Tetragonal Mn2AsBr from first principles

Mn2AsBr was built from Cu2AsCl (P4mm; itself made from FeTe by substitution) by replacing Cu by Mn, then replacing Cl by Br.

Structure relaxed by rev-vdW-DF2 in the program VASP.

Computing times, on virtual CPUs of a shared server
Method | k-points | One run
rev-vdW-DF2 (VASP) | 9×9×4 | 4.3 min on 16 CPUs
One run is the wall time to compute the 8-atom cell from scratch, at fixed geometry with those k-points, plus any analysis of its bands, orbitals and charges, which differs between methods.

The density of states is a broadened average over interpolated bands, and can be 20% or more from the value at the Fermi level itself. The orbitals' densities at the program's own Fermi level add up to more than the rev-vdW-DF2 density of states. Two such values in three are over 10% too low, and some by half. The formation energy's elemental references include the Br2 molecule and antiferromagnetic fcc Mn. Bulk Mn2AsBr was computed with one antiparallel order, which can lower its symmetry. At its relaxed geometry under rev-vdW-DF2, the parallel order ends about 345 meV per magnetic atom higher, and no other order was tried. A review of the runs doubts the density of states, as the average over energy may be centred away from the program's own Fermi level.

The crystal is tetragonal (P4mm). Its 8-atom cell in POSCAR format:
Mn2AsBr
1.0
-3.919 0 0
0 -3.919 0
0 0 11.394
Br Mn As
2 4 2
Direct
0 0 0.3579
0 0 0.8579
0.5 0 0.0041
0 0.5 0.0041
0.5 0 0.5041
0 0.5 0.5041
0.5 0.5 0.1339
0.5 0.5 0.6339

Property | rev-vdW-DF2
Formation energy (eV/atom) | −0.101
Volume per atom (Å³) | 21.87
Density of states within 0.4 eV of E_F (states/eV per atom) | 0.41

It has no band gap in rev-vdW-DF2, and the states at the Fermi level are mainly Mn d.